Relaxed structures: BaCd2P2

In BaCd2P2, one P atom in 12 was replaced by Si, S or Ge. All runs used one cell of 30 atoms, in which the atoms and the lattice relaxed.

BaCd2P2 (P-3m1), relaxed in PBE (Quantum ESPRESSO):
{"group": "P-3m1", "cell": {"a": 4.453, "c": 7.609}, "sites": [["Ba", "1a", 0, 0, 0], ["Cd", "2d", "1/3", "2/3", 0.3687], ["P", "2d", "1/3", "2/3", 0.7347]]}

BaCd2P2 (P-3m1), relaxed in revTPSS (VASP):
{"group": "P-3m1", "cell": {"a": 4.415, "c": 7.528}, "sites": [["Ba", "1a", 0, 0, 0], ["Cd", "2d", "1/3", "2/3", 0.3723], ["P", "2d", "1/3", "2/3", 0.7358]]}

Si substituting for P in BaCd2P2 (P-3m1), 1 in 12, relaxed in PBE (Quantum ESPRESSO):
{"group": "P31m", "cell": {"a": 7.718, "c": 15.273}, "sites": [["Ba", "3c", 0, 0.3324, 0.9994], ["Ba", "3c", 0, 0.3372, 0.4996], ["Cd", "1a", 0, 0, 0.3159], ["Cd", "1a", 0, 0, 0.8132], ["Cd", "2b", "1/3", "2/3", 0.3149], ["Cd", "2b", "1/3", "2/3", 0.8159], ["Cd", "3c", 0, 0.6667, 0.184], ["Cd", "3c", 0, 0.6708, 0.6833], ["P", "1a", 0, 0, 0.1335], ["P", "2b", "1/3", "2/3", 0.1333], ["P", "2b", "1/3", "2/3", 0.6359], ["P", "3c", 0, 0.666, 0.8689], ["P", "3c", 0, 0.667, 0.3666], ["Si", "1a", 0, 0, 0.6318]]}

Si substituting for P in BaCd2P2 (P-3m1), 1 in 12, relaxed in revTPSS (VASP):
{"group": "P31m", "cell": {"a": 7.648, "c": 15.112}, "sites": [["Ba", "3c", 0, 0.3324, 0.9996], ["Ba", "3c", 0, 0.3383, 0.4997], ["Cd", "1a", 0, 0, 0.3141], ["Cd", "1a", 0, 0, 0.8112], ["Cd", "2b", "1/3", "2/3", 0.3131], ["Cd", "2b", "1/3", "2/3", 0.8144], ["Cd", "3c", 0, 0.6667, 0.1859], ["Cd", "3c", 0, 0.6716, 0.6854], ["P", "1a", 0, 0, 0.1328], ["P", "2b", "1/3", "2/3", 0.1326], ["P", "2b", "1/3", "2/3", 0.6354], ["P", "3c", 0, 0.6662, 0.8691], ["P", "3c", 0, 0.6673, 0.3671], ["Si", "1a", 0, 0, 0.6306]]}

S substituting for P in BaCd2P2 (P-3m1), 1 in 12, relaxed in PBE (Quantum ESPRESSO):
{"group": "P31m", "cell": {"a": 7.775, "c": 15.108}, "sites": [["Ba", "3c", 0, 0.3311, 0.4973], ["Ba", "3c", 0, 0.3333, 0.0019], ["Cd", "1a", 0, 0, 0.3158], ["Cd", "1a", 0, 0, 0.8233], ["Cd", "2b", "1/3", "2/3", 0.3159], ["Cd", "2b", "1/3", "2/3", 0.8189], ["Cd", "3c", 0, 0.6474, 0.6861], ["Cd", "3c", 0, 0.6661, 0.1833], ["P", "1a", 0, 0, 0.1332], ["P", "2b", "1/3", "2/3", 0.1323], ["P", "2b", "1/3", "2/3", 0.6302], ["P", "3c", 0, 0.6653, 0.3669], ["P", "3c", 0, 0.6672, 0.8645], ["S", "1a", 0, 0, 0.6335]]}

S substituting for P in BaCd2P2 (P-3m1), 1 in 12, relaxed in revTPSS (VASP):
{"group": "P31m", "cell": {"a": 7.706, "c": 14.944}, "sites": [["Ba", "3c", 0, 0.3304, 0.4974], ["Ba", "3c", 0, 0.3335, 0.0016], ["Cd", "1a", 0, 0, 0.3143], ["Cd", "1a", 0, 0, 0.8216], ["Cd", "2b", "1/3", "2/3", 0.3143], ["Cd", "2b", "1/3", "2/3", 0.8167], ["Cd", "3c", 0, 0.6471, 0.6875], ["Cd", "3c", 0, 0.6662, 0.1848], ["P", "1a", 0, 0, 0.1325], ["P", "2b", "1/3", "2/3", 0.1317], ["P", "2b", "1/3", "2/3", 0.6296], ["P", "3c", 0, 0.6652, 0.3675], ["P", "3c", 0, 0.6673, 0.8655], ["S", "1a", 0, 0, 0.6339]]}

Ge substituting for P in BaCd2P2 (P-3m1), 1 in 12, relaxed in PBE (Quantum ESPRESSO):
{"group": "P31m", "cell": {"a": 7.728, "c": 15.277}, "sites": [["Ba", "3c", 0, 0.3323, 0.9997], ["Ba", "3c", 0, 0.3393, 0.4991], ["Cd", "1a", 0, 0, 0.3159], ["Cd", "1a", 0, 0, 0.8132], ["Cd", "2b", "1/3", "2/3", 0.3145], ["Cd", "2b", "1/3", "2/3", 0.8166], ["Cd", "3c", 0, 0.6669, 0.1839], ["Cd", "3c", 0, 0.6669, 0.6845], ["Ge", "1a", 0, 0, 0.6286], ["P", "1a", 0, 0, 0.1334], ["P", "2b", "1/3", "2/3", 0.1333], ["P", "2b", "1/3", "2/3", 0.6361], ["P", "3c", 0, 0.6661, 0.8692], ["P", "3c", 0, 0.6672, 0.3663]]}

Ge substituting for P in BaCd2P2 (P-3m1), 1 in 12, relaxed in revTPSS (VASP):
{"group": "P31m", "cell": {"a": 7.65, "c": 15.101}, "sites": [["Ba", "3c", 0, 0.3324, 0.9998], ["Ba", "3c", 0, 0.3394, 0.4994], ["Cd", "1a", 0, 0, 0.3141], ["Cd", "1a", 0, 0, 0.8113], ["Cd", "2b", "1/3", "2/3", 0.313], ["Cd", "2b", "1/3", "2/3", 0.8149], ["Cd", "3c", 0, 0.6668, 0.1858], ["Cd", "3c", 0, 0.6684, 0.6862], ["Ge", "1a", 0, 0, 0.6276], ["P", "1a", 0, 0, 0.1327], ["P", "2b", "1/3", "2/3", 0.1325], ["P", "2b", "1/3", "2/3", 0.6355], ["P", "3c", 0, 0.6663, 0.8694], ["P", "3c", 0, 0.6675, 0.367]]}
